Relaxed structures from a DFT study of vanadium (V, which isn't a vacancy) on Be's site in BeO (P63mc)

They can include metastable forms and reference structures, such as a clean host or a free molecule. Learned potentials proposed many of the starting structures, and made any amorphous part.

A periodic cell (Be51O52V, charge -5), relaxed in HSE06:
104
Lattice="6.7271 6.991 0 -2.6908 9.3213 0 4.0363 2.3303 8.741" pbc="T T T"
Be 4.02 13.249 0.001
Be 1.231 3.478 0.126
Be 5.704 6.535 0.158
Be -1.712 8.905 0.175
Be -0.523 11.016 0.186
V -0.026 1.563 0.28
O 4.045 8.543 1.609
O 5.404 10.887 1.611
O 0.025 6.196 1.671
O 2.717 6.234 1.673
O 1.368 8.523 1.671
O 2.743 10.85 1.661
O 1.363 13.155 1.678
O 4.053 13.173 1.665
O 1.473 3.992 1.788
O 5.341 6.055 1.774
O -1.295 8.429 1.765
O 0.116 10.86 1.761
Be 0.152 3.082 1.892
Be 5.468 7.66 1.92
Be -1.393 10.109 1.877
Be 2.721 3.075 2.232
Be 4.013 5.379 2.199
Be 1.383 5.479 2.201
Be 0.028 7.742 2.198
Be 2.725 7.771 2.165
Be 1.385 10.068 2.186
Be 4.102 10.071 2.167
Be 2.709 12.4 2.174
Be 5.416 12.41 2.173
Be 4.057 14.729 2.228
O 6.679 8.575 2.298
O 2.698 7.776 3.829
O 1.384 10.064 3.843
O 4.071 10.079 3.819
O 2.707 12.405 3.829
O 5.395 12.429 3.825
O 2.701 3.085 3.879
O 4.007 5.399 3.862
O 1.349 5.478 3.852
O 0.03 7.748 3.87
Be 6.72 8.543 3.949
O 4.047 14.737 3.864
O 5.31 7.704 3.973
O 8.124 7.717 3.978
O 6.733 10.18 3.979
Be 1.324 3.896 4.371
Be 4.031 3.86 4.374
Be 2.684 6.229 4.353
Be 5.386 6.212 4.392
Be 1.357 8.533 4.382
Be 4.065 8.518 4.406
Be -0.013 10.828 4.385
Be 2.716 10.829 4.351
Be 5.411 10.864 4.401
Be 4.064 13.203 4.36
Be 6.733 13.205 4.388
Be 5.393 15.547 4.405
O 4.038 3.875 5.982
O 5.408 6.183 6.011
O 2.653 6.251 5.956
O 1.335 8.537 6.024
O 4.014 8.539 6.043
O 2.69 10.823 5.952
O 5.35 10.88 6.032
O 8.055 10.922 5.987
O 4.076 13.205 5.955
O 6.724 13.208 6.02
O 6.747 17.843 6.009
O 6.724 8.542 6.125
O 5.391 15.501 6.051
Be 2.74 12.391 6.446
Be 2.643 3.09 6.479
Be 4.026 5.472 6.47
Be 8.068 12.437 6.544
Be 2.689 7.786 6.568
Be 5.413 7.762 6.613
Be 8.041 7.775 6.612
Be 1.341 10.107 6.579
Be 4.03 10.092 6.626
Be 6.708 10.063 6.55
Be 5.374 12.41 6.62
Be 4.04 14.734 6.588
Be 6.715 14.754 6.582
O 2.918 12.294 7.923
O 3.916 5.678 7.968
O 9.152 10.051 7.984
O 6.747 5.413 8.19
O 7.996 7.687 8.215
O 2.648 7.826 8.203
O 5.365 7.787 8.226
O 4.114 10.036 8.196
O 6.692 10.087 8.213
O 5.516 12.362 8.184
O 8.079 12.455 8.183
O 6.731 14.747 8.222
O 8.052 17.064 8.184
Be 6.716 8.494 8.698
Be 4.076 8.562 8.72
Be 5.352 10.872 8.709
Be 8.009 10.855 8.664
Be 6.714 13.18 8.731
Be 9.405 13.27 8.674
Be 5.343 15.53 8.735

A periodic cell (Be51O52V, charge -4, net moment 3 μB), relaxed in HSE06:
104
Lattice="6.7271 6.991 0 -2.6908 9.3213 0 4.0363 2.3303 8.741" pbc="T T T"
Be 5.438 6.269 0.01
V 0.049 1.507 0.113
Be -1.542 8.84 0.066
Be -0.453 10.957 0.111
Be 1.306 3.378 0.153
O 4.042 3.873 1.658
O 0.026 6.192 1.661
O 2.704 6.218 1.659
O 5.355 6.19 1.7
O 1.356 8.523 1.665
O 4.011 8.537 1.659
O 2.733 10.863 1.654
O 5.392 10.905 1.657
O 4.027 13.2 1.655
O 1.374 3.912 1.75
O -1.3 8.404 1.805
Be -1.43 10.091 1.77
O 0.117 10.862 1.762
O 6.607 8.58 2.111
Be 2.693 3.059 2.204
Be 1.362 5.438 2.165
Be 4.029 5.419 2.177
Be 0.021 7.737 2.21
Be 2.685 7.766 2.171
Be 1.37 10.071 2.18
Be 4.074 10.089 2.164
Be 6.74 10.107 2.239
Be 2.693 12.415 2.161
Be 5.399 12.442 2.164
Be 4.052 14.767 2.201
Be 5.338 7.747 2.264
O 4.022 5.426 3.835
O 1.353 5.459 3.838
O 2.692 7.771 3.835
O 1.37 10.061 3.832
O 4.064 10.086 3.816
O 2.695 12.419 3.815
O 5.396 12.439 3.814
O 4.02 14.765 3.84
O 2.691 3.106 3.861
O 0.031 7.749 3.877
O 5.312 7.731 3.927
O 6.725 10.166 3.919
O 8.085 7.754 3.985
Be 6.745 8.536 4.325
Be 2.699 10.834 4.32
Be 4.064 13.228 4.323
Be 1.344 3.905 4.375
Be 4.021 3.88 4.357
Be 2.684 6.224 4.358
Be 5.379 6.205 4.395
Be 1.351 8.535 4.384
Be 4.029 8.541 4.412
Be -0.014 10.84 4.351
Be 5.383 10.891 4.397
Be 6.737 13.209 4.384
Be 5.392 15.561 4.365
O 2.687 10.813 5.904
O 4.098 13.245 5.901
O 4.028 3.904 5.973
O 2.669 6.243 5.973
O 5.411 6.22 6.001
O 1.346 8.536 6.021
O 4.021 8.55 6.037
O 6.731 8.567 6.035
O 5.358 10.887 6.024
O 8.055 10.912 5.994
O 6.734 13.21 6.017
O 5.406 15.53 6.029
O 6.755 17.857 5.994
Be 2.756 12.408 6.34
Be 2.655 3.091 6.512
Be 4.045 5.5 6.526
Be 1.356 10.106 6.545
Be 2.693 7.781 6.582
Be 5.397 7.782 6.617
Be 8.082 7.775 6.559
Be 4.013 10.12 6.617
Be 6.713 10.107 6.576
Be 5.366 12.436 6.61
Be 8.075 12.443 6.557
Be 4.059 14.758 6.561
Be 6.727 14.758 6.569
O 2.985 12.267 7.776
O 3.996 5.754 8.039
O 9.145 9.974 8.042
O 6.802 5.458 8.152
O 8.074 7.737 8.213
O 2.66 7.826 8.214
O 5.408 7.892 8.185
O 4.058 10.081 8.216
O 6.703 10.12 8.213
O 5.507 12.384 8.183
O 8.094 12.454 8.19
O 6.745 14.757 8.212
O 8.052 17.07 8.165
Be 6.723 8.546 8.708
Be 4.079 8.572 8.718
Be 5.348 10.893 8.716
Be 8.062 10.875 8.714
Be 6.722 13.188 8.726
Be 9.437 13.24 8.722
Be 5.37 15.527 8.723
Be 8.075 15.571 8.733

A periodic cell (Be51O52V, charge +3), relaxed in DD-RSH-CAM:
104
Lattice="6.7271 6.991 0 -2.6908 9.3213 0 4.0363 2.3303 8.741" pbc="T T T"
Be 1.479 3.989 0.049
Be 5.351 6.054 0.048
Be 0.011 6.204 0.009
Be 2.693 6.232 0.009
Be 1.327 8.539 0.009
Be 3.876 8.607 0.048
Be 0.153 10.93 0.049
Be 2.685 10.891 0.008
Be 5.255 10.981 0.049
Be 1.362 13.201 0.007
Be 4.023 13.191 0.008
Be -1.322 8.374 0.05
O 6.725 8.546 1.609
O 1.35 3.894 1.655
O 4.031 3.878 1.66
O 0.002 6.211 1.653
O 2.692 6.219 1.656
O 5.369 6.207 1.654
O -1.34 8.534 1.652
O 1.34 8.543 1.653
O 4.023 8.545 1.651
O 0.011 10.871 1.656
O 2.698 10.875 1.655
O 5.379 10.888 1.652
O 4.031 13.212 1.655
Be 2.702 3.109 2.21
Be 4.01 5.418 2.197
Be 1.35 5.472 2.2
Be 0.022 7.744 2.207
Be 2.659 7.764 2.204
Be 1.38 10.084 2.201
Be 4.026 10.108 2.216
Be 2.694 12.426 2.19
Be 5.375 12.462 2.204
Be 4.035 14.744 2.212
Be 5.233 7.688 2.256
Be -1.203 10.01 2.256
Be 6.724 10.266 2.256
O 1.342 5.441 3.833
O 4.035 5.436 3.848
O 0 7.766 3.84
O 2.688 7.77 3.836
O 5.377 7.766 3.827
O 8.078 7.762 3.827
O 1.346 10.092 3.833
O 4.037 10.096 3.839
O 6.725 10.107 3.827
O 2.69 12.427 3.85
O 5.383 12.43 3.836
O 4.04 14.76 3.835
O 2.691 3.107 3.85
Be 4.04 3.883 4.298
Be 2.69 10.855 4.35
Be 4.054 13.211 4.349
Be 1.336 3.904 4.359
Be 2.671 6.229 4.351
Be 5.399 6.212 4.358
Be 1.342 8.54 4.376
Be 6.727 8.547 4.367
Be 4.022 8.55 4.383
Be 0.011 10.858 4.358
Be 5.366 10.885 4.383
Be 6.724 13.21 4.376
Be 5.387 15.519 4.383
O 2.685 6.22 6.011
O 5.388 6.218 6.009
O 1.343 8.548 6.026
O 4.037 8.541 6.024
O 6.728 8.547 6.011
O 9.415 8.538 6.009
O 2.689 10.868 6.011
O 5.378 10.876 6.025
O 8.065 10.88 6.01
O 4.043 13.207 6.011
O 6.729 13.206 6.026
O 5.378 15.534 6.025
O 4.034 3.884 6.064
Be 4.035 5.486 6.35
Be 2.732 12.404 6.348
Be 2.647 3.083 6.355
Be 2.685 7.783 6.543
Be 5.386 7.783 6.542
Be 8.06 7.757 6.542
Be 1.343 10.085 6.536
Be 4.044 10.087 6.543
Be 6.711 10.096 6.541
Be 5.397 12.425 6.544
Be 8.062 12.439 6.536
Be 4.048 14.761 6.536
Be 6.728 14.758 6.551
O 6.73 5.435 8.219
O 4.039 5.496 8.198
O 2.684 7.778 8.21
O 5.394 7.776 8.207
O 8.064 7.756 8.21
O 4.035 10.083 8.207
O 6.711 10.103 8.206
O 9.364 10.069 8.195
O 2.739 12.402 8.199
O 5.393 12.429 8.212
O 8.074 12.431 8.219
O 6.726 14.759 8.215
O 8.067 17.088 8.22
V 4.034 3.881 8.673

A periodic cell (Be51O52V, charge +2, net moment 1 μB), relaxed in DD-RSH-CAM:
104
Lattice="6.7271 6.991 0 -2.6908 9.3213 0 4.0363 2.3303 8.741" pbc="T T T"
Be 1.431 3.97 0.033
Be 5.332 6.081 0.042
Be 0.011 6.211 0.007
Be 2.687 6.224 0.01
Be -1.309 8.434 0.03
Be 1.331 8.54 0.007
Be 3.896 8.578 0.04
Be 0.117 10.895 0.033
Be 2.7 10.887 0.008
Be 5.311 10.971 0.03
Be 1.349 13.189 0.009
Be 4.027 13.207 0.008
O -1.345 8.54 1.647
O 6.721 8.543 1.625
O 5.381 10.884 1.647
O 1.352 3.889 1.657
O 4.033 3.878 1.665
O 0.002 6.214 1.652
O 2.692 6.216 1.659
O 5.368 6.204 1.659
O 1.341 8.545 1.653
O 4.023 8.546 1.653
O 0.007 10.874 1.657
O 2.697 10.878 1.655
O 4.032 13.209 1.655
Be 2.696 3.107 2.2
Be 4.018 5.426 2.2
Be 1.345 5.454 2.196
Be 5.314 7.734 2.223
Be 0.011 7.758 2.198
Be 2.67 7.765 2.201
Be -1.295 10.063 2.212
Be 1.362 10.089 2.196
Be 4.03 10.106 2.202
Be 6.723 10.162 2.213
Be 2.694 12.427 2.19
Be 5.382 12.447 2.196
Be 4.036 14.749 2.2
O 1.343 5.44 3.835
O 0 7.767 3.837
O 2.689 7.768 3.838
O 5.378 7.767 3.827
O 8.072 7.765 3.825
O 1.346 10.095 3.834
O 4.037 10.098 3.835
O 6.726 10.1 3.824
O 5.383 12.429 3.834
O 4.039 14.76 3.833
O 2.697 3.11 3.861
O 4.035 5.427 3.861
O 2.684 12.432 3.858
Be 4.039 3.883 4.313
Be 1.332 3.897 4.355
Be 2.676 6.225 4.36
Be 5.396 6.216 4.36
Be 1.342 8.542 4.371
Be 4.029 8.547 4.373
Be 6.727 8.546 4.365
Be 0.003 10.857 4.355
Be 2.691 10.861 4.358
Be 5.374 10.88 4.371
Be 4.051 13.21 4.357
Be 6.725 13.209 4.37
Be 5.386 15.528 4.371
O 2.684 6.226 6.013
O 5.396 6.224 6.007
O 1.343 8.55 6.024
O 4.039 8.542 6.021
O 6.729 8.548 6.014
O 9.41 8.531 6.009
O 2.692 10.864 6.011
O 5.378 10.877 6.02
O 8.058 10.88 6.009
O 4.052 13.209 6.008
O 6.733 13.208 6.023
O 5.381 15.532 6.021
O 4.029 3.881 6.197
Be 2.616 3.066 6.419
Be 4.041 5.527 6.456
Be 2.684 7.788 6.546
Be 5.39 7.784 6.546
Be 8.057 7.75 6.547
Be 1.343 10.088 6.541
Be 4.045 10.085 6.545
Be 6.706 10.096 6.545
Be 2.77 12.387 6.458
Be 5.403 12.427 6.548
Be 8.066 12.44 6.541
Be 4.05 14.761 6.544
Be 6.729 14.76 6.554
O 6.728 5.428 8.216
O 4.064 5.588 8.17
O 8.053 7.737 8.211
O 2.679 7.795 8.209
O 5.398 7.786 8.208
O 9.266 10.009 8.201
O 4.041 10.079 8.205
O 6.697 10.101 8.207
O 2.829 12.375 8.168
O 5.415 12.429 8.212
O 8.094 12.424 8.215
O 6.73 14.76 8.216
O 8.064 17.108 8.215
V 4.001 3.869 8.541

A periodic cell (Be51O52V, charge +1, net moment 2 μB), relaxed in DD-RSH-CAM:
104
Lattice="6.7271 6.991 0 -2.6908 9.3213 0 4.0363 2.3303 8.741" pbc="T T T"
Be 1.394 3.967 0.013
Be 5.318 6.13 0.013
Be 0.007 6.214 0.001
Be 2.686 6.222 0.003
Be -1.297 8.461 0.01
Be 1.339 8.537 0.001
Be 3.937 8.545 0.01
Be 0.102 10.864 0.013
Be 2.711 10.881 0.005
Be 5.34 10.97 0.011
Be 1.339 13.184 0.005
Be 4.02 13.22 0.005
O 0 6.214 1.649
O -1.345 8.543 1.646
O 1.342 8.544 1.649
O 4.032 8.546 1.646
O 5.384 10.882 1.647
O 1.348 3.886 1.653
O 4.032 3.878 1.659
O 2.693 6.216 1.656
O 5.371 6.212 1.653
O 0.004 10.872 1.653
O 2.697 10.878 1.655
O 4.03 13.21 1.655
O 6.726 8.544 1.752
Be 2.695 3.107 2.196
Be 1.344 5.448 2.19
Be 4.026 5.428 2.196
Be 0.006 7.763 2.192
Be 2.682 7.768 2.191
Be 5.349 7.753 2.226
Be -1.319 10.079 2.226
Be 1.356 10.091 2.19
Be 4.037 10.101 2.189
Be 6.725 10.132 2.226
Be 2.689 12.429 2.192
Be 5.382 12.44 2.19
Be 4.034 14.757 2.189
O 1.344 5.44 3.83
O -0.001 7.767 3.835
O 2.689 7.771 3.832
O 5.374 7.765 3.848
O 8.077 7.761 3.848
O 1.346 10.095 3.83
O 4.039 10.096 3.831
O 6.725 10.106 3.848
O 5.382 12.43 3.831
O 4.038 14.761 3.829
O 2.694 3.108 3.857
O 4.035 5.428 3.858
O 2.684 12.431 3.857
Be 1.336 3.896 4.366
Be 4.035 3.882 4.366
Be 2.679 6.224 4.359
Be 5.391 6.216 4.365
Be 1.341 8.544 4.367
Be 4.03 8.545 4.373
Be 6.727 8.546 4.373
Be 0.003 10.861 4.366
Be 2.691 10.861 4.357
Be 5.375 10.88 4.373
Be 4.047 13.211 4.357
Be 6.727 13.208 4.367
Be 5.383 15.527 4.374
O 2.68 6.234 6.003
O 5.397 6.226 6.006
O 4.036 8.54 6.02
O 6.73 8.549 6.02
O 9.407 8.526 6.006
O 1.338 8.552 6.019
O 2.694 10.855 6.001
O 5.373 10.878 6.02
O 8.054 10.883 6.006
O 4.057 13.206 6.001
O 6.735 13.208 6.019
O 5.378 15.525 6.022
O 4.035 3.884 6.165
Be 4.036 5.535 6.496
Be 8.058 7.747 6.549
Be 2.678 7.79 6.548
Be 5.39 7.782 6.549
Be 1.34 10.096 6.544
Be 4.043 10.083 6.548
Be 6.708 10.1 6.548
Be 9.332 10.05 6.497
Be 2.775 12.379 6.494
Be 5.405 12.428 6.548
Be 8.073 12.436 6.543
Be 4.04 14.753 6.545
Be 6.727 14.759 6.553
O 4.037 5.675 8.146
O 9.209 9.979 8.146
O 2.897 12.31 8.145
O 6.712 5.416 8.21
O 8.041 7.723 8.207
O 2.666 7.815 8.205
O 5.399 7.798 8.205
O 4.052 10.067 8.202
O 6.69 10.097 8.203
O 5.434 12.425 8.206
O 8.097 12.426 8.208
O 6.726 14.759 8.21
O 8.061 17.113 8.21
V 4.035 3.883 8.576

A periodic cell (Be51O52V, net moment 3 μB), relaxed in DD-RSH-CAM:
104
Lattice="6.7271 6.991 0 -2.6908 9.3213 0 4.0363 2.3303 8.741" pbc="T T T"
Be 1.382 3.965 0.001
Be 5.302 6.136 0.003
Be 2.725 10.874 0.002
Be 1.332 13.168 0.003
Be 4.021 13.231 0.002
O 0.003 6.214 1.65
O -1.345 8.543 1.648
O 4.029 8.543 1.647
O 5.388 10.886 1.646
O 1.354 3.89 1.66
O 4.034 3.872 1.663
O 2.696 6.216 1.659
O 5.368 6.204 1.659
O 1.34 8.546 1.651
O 0.005 10.872 1.657
O 2.702 10.877 1.656
O 4.03 13.21 1.657
O 6.717 8.546 1.812
Be 2.692 3.102 2.192
Be 1.347 5.442 2.187
Be 4.03 5.426 2.197
Be 0 7.768 2.185
Be 2.686 7.768 2.188
Be 5.372 7.762 2.223
Be -1.347 10.095 2.213
Be 1.35 10.095 2.184
Be 4.044 10.099 2.179
Be 6.73 10.105 2.219
Be 2.689 12.429 2.192
Be 5.384 12.436 2.185
Be 4.035 14.762 2.181
O 1.345 5.442 3.832
O 0.001 7.766 3.834
O 2.689 7.771 3.833
O 1.349 10.094 3.828
O 4.041 10.097 3.829
O 5.383 12.431 3.831
O 4.039 14.761 3.827
O 2.695 3.107 3.861
O 4.034 5.425 3.862
O 5.366 7.761 3.859
O 8.081 7.756 3.856
O 6.725 10.114 3.859
O 2.683 12.431 3.859
Be 1.336 3.894 4.369
Be 4.031 3.88 4.394
Be 2.683 6.223 4.362
Be 5.391 6.216 4.368
Be 1.343 8.545 4.365
Be 4.033 8.544 4.375
Be 6.728 8.546 4.366
Be 0.001 10.858 4.366
Be 2.692 10.863 4.361
Be 5.377 10.881 4.373
Be 4.045 13.211 4.36
Be 6.729 13.208 4.366
Be 5.384 15.529 4.372
O 2.679 6.24 5.998
O 5.408 6.231 5.998
O 4.038 8.542 6.022
O 9.407 8.513 5.996
O 1.339 8.55 6.014
O 6.733 8.55 6.02
O 2.693 10.852 5.998
O 5.371 10.879 6.02
O 8.047 10.885 6.002
O 4.062 13.208 5.996
O 6.739 13.207 6.017
O 5.383 15.52 6.019
O 4.025 3.886 6.176
Be 4.046 5.56 6.533
Be 9.306 10.027 6.53
Be 1.339 10.098 6.547
Be 2.783 12.377 6.536
Be 8.083 12.432 6.546
Be 4.042 14.751 6.549
Be 8.059 7.74 6.555
Be 2.679 7.793 6.553
Be 5.396 7.785 6.557
Be 4.039 10.086 6.556
Be 6.704 10.1 6.553
Be 5.406 12.43 6.555
Be 6.73 14.756 6.554
O 4.068 5.789 8.124
O 9.103 9.892 8.122
O 2.957 12.287 8.129
O 6.722 5.415 8.203
O 8.031 7.685 8.209
O 2.658 7.836 8.204
O 5.418 7.823 8.208
O 4.052 10.062 8.203
O 6.663 10.104 8.204
O 5.454 12.429 8.207
O 8.119 12.417 8.204
O 6.734 14.753 8.208
O 8.057 17.11 8.202
V 3.979 3.899 8.54
Be 4.049 8.55 8.736
Be 6.728 8.553 8.74
Be 2.739 10.833 8.735
Be 7.977 10.839 8.737
Be 5.367 10.873 8.738
Be 4.108 13.18 8.739
Be 9.419 13.311 8.736

A periodic cell (Be51O52V, charge -1, net moment 4 μB), relaxed in DD-RSH-CAM:
104
Lattice="6.7271 6.991 0 -2.6908 9.3213 0 4.0363 2.3303 8.741" pbc="T T T"
O 1.349 3.89 1.662
O 4.031 3.874 1.661
O 0 6.209 1.651
O 2.695 6.218 1.657
O 5.365 6.209 1.664
O -1.341 8.539 1.656
O 1.338 8.545 1.651
O 4.026 8.546 1.655
O 0.009 10.87 1.662
O 2.701 10.88 1.659
O 5.383 10.887 1.656
O 4.026 13.214 1.658
O 6.723 8.546 1.911
Be 2.685 3.1 2.187
Be 1.346 5.438 2.18
Be 4.032 5.431 2.19
Be -0.003 7.766 2.18
Be 2.689 7.771 2.18
Be 5.381 7.771 2.223
Be -1.353 10.099 2.222
Be 1.348 10.096 2.18
Be 4.048 10.096 2.178
Be 6.726 10.095 2.223
Be 2.686 12.431 2.189
Be 5.38 12.432 2.179
Be 4.032 14.772 2.176
O 1.343 5.444 3.827
O 0.001 7.764 3.834
O 2.686 7.772 3.831
O 1.35 10.092 3.826
O 4.042 10.095 3.833
O 5.381 12.433 3.829
O 4.038 14.764 3.827
O 2.693 3.107 3.857
O 4.032 5.425 3.856
O 5.355 7.757 3.877
O 8.092 7.751 3.875
O 6.722 10.126 3.877
O 2.685 12.43 3.852
Be 1.335 3.896 4.373
Be 4.032 3.88 4.407
Be 2.681 6.221 4.36
Be 5.385 6.215 4.374
Be 1.342 8.543 4.365
Be 4.031 8.541 4.382
Be 6.727 8.547 4.362
Be 0.003 10.861 4.373
Be 2.693 10.861 4.359
Be 5.377 10.883 4.381
Be 4.045 13.214 4.357
Be 6.727 13.207 4.365
Be 5.385 15.531 4.378
O 2.67 6.238 5.986
O 5.408 6.227 5.997
O 1.337 8.546 6.01
O 4.034 8.539 6.027
O 9.413 8.518 5.996
O 6.731 8.553 6.022
O 2.693 10.841 5.984
O 5.367 10.88 6.027
O 8.046 10.895 5.996
O 4.067 13.214 5.982
O 6.731 13.21 6.011
O 5.383 15.525 6.02
O 4.037 3.882 6.13
Be 4.036 5.539 6.548
Be 9.326 10.05 6.548
Be 1.339 10.098 6.546
Be 2.786 12.373 6.536
Be 8.076 12.436 6.547
Be 4.039 14.751 6.549
Be 2.678 7.782 6.563
Be 5.395 7.776 6.566
Be 8.064 7.753 6.562
Be 4.035 10.083 6.57
Be 6.711 10.104 6.564
Be 5.398 12.433 6.564
Be 6.726 14.758 6.554
O 4.029 5.818 8.092
O 9.075 9.915 8.092
O 3.042 12.231 8.079
O 6.731 5.42 8.192
O 8.038 7.696 8.208
O 2.642 7.833 8.207
O 5.423 7.812 8.21
O 4.055 10.033 8.209
O 6.659 10.111 8.208
O 5.467 12.437 8.209
O 8.086 12.441 8.192
O 6.727 14.759 8.205
O 8.057 17.092 8.188
V 4.054 3.864 8.611
Be 5.384 6.252 8.728
Be 4.044 8.531 8.731
Be 9.371 8.526 8.729
Be 6.732 8.558 8.731
Be 2.722 10.85 8.725
Be 5.363 10.873 8.73
Be 8.021 10.861 8.726
Be 4.087 13.179 8.728
Be 6.759 13.209 8.738
Be 9.416 13.264 8.727
Be 5.367 15.511 8.737
Be 8.054 15.562 8.736

A periodic cell (Be51O52V, charge -2, net moment 5 μB), relaxed in DD-RSH-CAM:
104
Lattice="6.7271 6.991 0 -2.6908 9.3213 0 4.0363 2.3303 8.741" pbc="T T T"
Be 1.333 3.827 0.002
Be -0.087 10.89 0.003
V 0.163 1.463 0.119
O 4.034 3.878 1.649
O 4.028 13.212 1.645
O 1.35 3.902 1.691
O 0.01 6.203 1.655
O 2.693 6.216 1.652
O 5.357 6.205 1.686
O -1.312 8.489 1.708
O 1.35 8.536 1.656
O 4.017 8.542 1.654
O 0.067 10.871 1.71
O 2.717 10.874 1.655
O 5.381 10.9 1.654
O 6.626 8.604 2.086
Be -1.381 10.117 2.14
Be 2.687 3.091 2.188
Be 1.351 5.439 2.181
Be 4.031 5.427 2.181
Be 0.009 7.755 2.19
Be 2.688 7.768 2.174
Be 1.363 10.09 2.184
Be 4.058 10.093 2.173
Be 2.69 12.428 2.171
Be 5.382 12.44 2.171
Be 4.041 14.775 2.179
Be 5.341 7.764 2.265
Be 6.713 10.136 2.267
O 2.683 3.108 3.845
O 4.022 5.428 3.837
O 1.344 5.454 3.833
O 0.012 7.757 3.848
O 2.686 7.77 3.833
O 1.358 10.079 3.828
O 4.051 10.09 3.827
O 2.69 12.425 3.821
O 5.385 12.437 3.821
O 4.033 14.771 3.827
O 5.322 7.739 3.917
O 8.093 7.753 3.874
O 6.72 10.165 3.92
Be 6.722 8.548 4.333
Be 2.695 10.85 4.337
Be 4.05 13.224 4.332
Be 1.341 3.908 4.387
Be 4.025 3.88 4.369
Be 2.682 6.22 4.363
Be 5.372 6.204 4.383
Be 1.346 8.536 4.369
Be 4.023 8.54 4.402
Be -0.001 10.859 4.359
Be 5.372 10.893 4.399
Be 6.727 13.209 4.375
Be 5.39 15.544 4.366
O 2.684 10.823 5.937
O 4.077 13.235 5.934
O 4.033 3.884 6.002
O 2.67 6.233 5.986
O 5.401 6.214 6.001
O 1.339 8.534 6.008
O 4.029 8.54 6.04
O 9.42 8.53 5.988
O 6.726 8.553 6.022
O 5.356 10.886 6.037
O 8.052 10.899 6.005
O 6.726 13.207 6.021
O 5.393 15.538 6.013
Be 2.754 12.392 6.43
Be 2.651 3.09 6.541
Be 4.033 5.479 6.54
Be 1.341 10.094 6.531
Be 4.048 14.759 6.536
Be 2.683 7.773 6.566
Be 5.392 7.764 6.574
Be 8.074 7.772 6.56
Be 4.017 10.098 6.588
Be 6.712 10.102 6.562
Be 5.371 12.438 6.581
Be 8.073 12.435 6.554
Be 6.724 14.758 6.553
O 3.034 12.232 7.902
O 4.008 5.715 8.08
O 9.161 9.986 8.083
O 6.762 5.451 8.164
O 8.063 7.733 8.207
O 2.657 7.81 8.207
O 5.413 7.783 8.214
O 4.045 10.043 8.22
O 6.672 10.107 8.206
O 5.443 12.435 8.215
O 8.079 12.439 8.197
O 6.732 14.756 8.201
O 8.054 17.061 8.161
Be 4.051 8.536 8.733
Be 6.732 8.545 8.723
Be 9.443 8.586 8.74
Be 2.635 10.941 8.739
Be 5.351 10.88 8.729
Be 8.04 10.859 8.715
Be 6.736 13.2 8.736
Be 9.423 13.24 8.718
Be 5.379 15.532 8.723
Be 8.063 15.554 8.724

A periodic cell (Be51O52V, charge -3, net moment 4 μB), relaxed in DD-RSH-CAM:
104
Lattice="6.7271 6.991 0 -2.6908 9.3213 0 4.0363 2.3303 8.741" pbc="T T T"
V 0.087 1.448 0.131
Be -0.385 11.013 0.141
Be 1.295 3.367 0.173
O 4.031 13.221 1.644
O 4.042 3.879 1.655
O 0.009 6.216 1.654
O 2.696 6.218 1.653
O 5.35 6.202 1.685
O -1.314 8.503 1.694
O 1.357 8.533 1.653
O 4.008 8.54 1.651
O 2.736 10.874 1.652
O 5.388 10.91 1.655
O 1.354 3.92 1.761
O 0.127 10.864 1.766
O 6.578 8.595 2.101
Be -1.378 10.171 2.071
Be 2.697 3.088 2.208
Be 1.35 5.45 2.17
Be 4.026 5.423 2.177
Be 0.008 7.769 2.178
Be 2.683 7.764 2.165
Be 1.395 10.08 2.183
Be 4.069 10.095 2.164
Be 2.695 12.427 2.166
Be 5.39 12.448 2.166
Be 4.044 14.788 2.173
Be 5.316 7.754 2.276
Be 6.719 10.127 2.265
O 4.025 5.423 3.839
O 1.347 5.466 3.839
O 0.01 7.767 3.841
O 2.686 7.771 3.829
O 1.375 10.074 3.838
O 4.058 10.09 3.821
O 2.697 12.427 3.821
O 5.387 12.443 3.819
O 4.035 14.773 3.823
O 2.695 3.112 3.865
O 5.311 7.731 3.925
O 8.092 7.763 3.875
O 6.721 10.166 3.919
Be 6.725 8.546 4.329
Be 2.704 10.852 4.338
Be 4.056 13.227 4.341
Be 1.341 3.914 4.38
Be 4.032 3.881 4.38
Be 2.685 6.223 4.36
Be 5.374 6.205 4.395
Be 1.348 8.538 4.367
Be 4.021 8.54 4.404
Be 0.003 10.856 4.351
Be 5.377 10.894 4.396
Be 6.73 13.217 4.371
Be 5.389 15.557 4.359
O 2.688 10.827 5.936
O 4.08 13.232 5.936
O 4.038 3.887 6.009
O 2.671 6.24 5.977
O 5.405 6.214 6.003
O 1.341 8.536 6.005
O 4.015 8.549 6.026
O 9.426 8.529 5.984
O 6.737 8.556 6.009
O 5.356 10.879 6.023
O 8.056 10.909 5.997
O 6.735 13.217 6.005
O 5.4 15.54 6.003
Be 2.766 12.396 6.446
Be 2.651 3.091 6.527
Be 4.041 5.496 6.546
Be 1.344 10.096 6.529
Be 2.687 7.777 6.567
Be 5.392 7.775 6.601
Be 8.072 7.769 6.553
Be 4.021 10.1 6.586
Be 6.713 10.102 6.558
Be 5.383 12.433 6.604
Be 8.076 12.443 6.554
Be 4.054 14.76 6.558
Be 6.725 14.759 6.556
O 3.014 12.225 7.913
O 6.808 5.457 8.147
O 3.981 5.724 8.067
O 9.144 9.969 8.064
O 8.066 7.732 8.2
O 2.658 7.822 8.202
O 5.397 7.9 8.165
O 4.036 10.066 8.214
O 6.697 10.103 8.196
O 5.533 12.37 8.172
O 8.103 12.445 8.191
O 6.744 14.756 8.2
O 8.052 17.062 8.156
Be 4.077 8.547 8.713
Be 6.707 8.537 8.705
Be 9.423 8.568 8.727
Be 2.661 10.93 8.722
Be 5.372 10.892 8.707
Be 8.035 10.862 8.702
Be 6.735 13.185 8.717
Be 9.429 13.256 8.712
Be 5.372 15.524 8.716
Be 8.066 15.555 8.718
